Na2Ag4NbBiTe8 (Amm2)

This crystal was built from KAg2SbTe4 (I-42m; itself made from KAg2SbS4 by substitution) by replacing K by Na, then replacing Sb by Nb, then replacing 50% of the Nb by Bi in an ordered pattern.

How was it computed?
Structure relaxed by PBEsol in the program GPAW. Relaxed separately: the machine-learned potential PET-OMAD-S.

Computing times, on virtual CPUs of a shared server
Method | k-points | One run
PBEsol (GPAW) | 4×4×3 | 2.9 min on 6 CPUs
r2SCAN (VASP) | 4×4×3 | not given
PBE0 (VASP) | 2×2×2 | not given
PET-OMAD-S | n/a | under 1 s on 1 CPU
One run is the wall time to compute the 16-atom cell from scratch, at fixed geometry with those k-points, plus any analysis of its bands, orbitals and charges, which differs between methods.

A review of the runs doubts the band gap from PBE0 (VASP), as the step to a band edge, which was taken from another method's bands, may not hold here.

What does the calculation predict?
Property | PBEsol | PET-OMAD-S
Formation energy (eV/atom) | −0.133 | −0.119
Volume per atom (Å³) | 33.77 | 34.23

It has no band gap in PBEsol. Local-orbital LDA in the program SIESTA has no result, as its relaxation didn't settle in 14 steps.

What is known of its stability?
At 0 K, PET-OMAD-S finds a vibration that is very soft or unstable. Its PBEsol energy of mixing from NaAg2NbTe4 and NaAg2BiTe4 in the I-42m structure is +5 meV/atom.

Where are the atoms?
The crystal is orthorhombic (Amm2). Its primitive cell in extended XYZ format, in Å:
16
Lattice="-3.3956 -3.3956 -5.8707 -3.3956 -3.3956 5.8707 -6.7753 6.7753 0" pbc="T T T"
Na -3.396 -3.396 5.723
Na -6.783 -0.008 0.139
Ag -6.785 -3.373 2.935
Ag -6.781 3.358 2.935
Ag -10.149 -0.01 2.935
Ag -3.418 -0.006 2.935
Bi -3.396 -3.396 -0.001
Nb -6.783 -0.008 -5.844
Te -5.031 -5.031 1.676
Te -4.888 1.887 1.549
Te -5.042 -1.749 -1.679
Te -8.247 1.455 4.317
Te -8.525 1.733 -1.679
Te -5.32 -1.471 4.317
Te -1.761 -1.761 1.676
Te -8.678 -1.903 1.549